Relaxed structures: SrCaRu2O6

A uniaxial stress strained SrCaRu2O6 along [110]. Positive strain is tensile. The atoms and the rest of the lattice relaxed, so that the only stress is the imposed one.

SrCaRu2O6 (I-42m), -3% uniaxial strain along [110], spin-polarized, relaxed in PBEsol:
{"group": "Fmm2", "cell": {"a": 7.437, "b": 7.695, "c": 7.949}, "sites": [["Ca", "4a", 0, 0, 0.7498], ["O", "8b", 0.25, 0.25, 0.2496], ["O", "8c", 0, 0.1848, 0.9897], ["O", "8d", 0.1879, 0, 0.5112], ["Ru", "8b", 0.25, 0.25, 0.4999], ["Sr", "4a", 0, 0, 0.2494]]}

SrCaRu2O6 (I-42m), -1.5% uniaxial strain along [110], spin-polarized, relaxed in PBEsol:
{"group": "Fmm2", "cell": {"a": 7.552, "b": 7.68, "c": 7.906}, "sites": [["Ca", "4a", 0, 0, 0.75], ["O", "8b", 0.25, 0.25, 0.2498], ["O", "8c", 0, 0.1875, 0.9893], ["O", "8d", 0.189, 0, 0.5111], ["Ru", "8b", 0.25, 0.25, 0.5], ["Sr", "4a", 0, 0, 0.2496]]}

SrCaRu2O6 (I-42m), +1.5% uniaxial strain along [110], spin-polarized, relaxed in PBEsol:
{"group": "Fmm2", "cell": {"a": 7.769, "b": 7.782, "c": 7.648}, "sites": [["Ca", "4a", 0, 0, 0.25], ["O", "8b", 0.25, 0.25, 0.25], ["O", "8c", 0, 0.1892, 0.4887], ["O", "8d", 0.1893, 0, 0.0113], ["Ru", "8b", 0.25, 0.25, 0.5], ["Sr", "4a", 0, 0, 0.75]]}

SrCaRu2O6 (I-42m), +3% uniaxial strain along [110], spin-polarized, relaxed in PBEsol:
{"group": "Fmm2", "cell": {"a": 7.761, "b": 7.897, "c": 7.597}, "sites": [["Ca", "4a", 0, 0, 0.2501], ["O", "8b", 0.25, 0.25, 0.2498], ["O", "8c", 0, 0.189, 0.4888], ["O", "8d", 0.1907, 0, 0.0117], ["Ru", "8b", 0.25, 0.25, 0.4999], ["Sr", "4a", 0, 0, 0.7496]]}

SrCaRu2O6 (I-42m), +3% uniaxial strain along [110], other dimensions held, spin-polarized, relaxed in PBEsol:
{"group": "Fmm2", "cell": {"a": 7.667, "b": 7.897, "c": 7.86}, "sites": [["Ca", "4a", 0, 0, 0.2504], ["O", "8b", 0.25, 0.25, 0.2503], ["O", "8c", 0, 0.1915, 0.0105], ["O", "8d", 0.1928, 0, 0.4886], ["Ru", "8b", 0.25, 0.25, 0.0001], ["Sr", "4a", 0, 0, 0.7506]]}
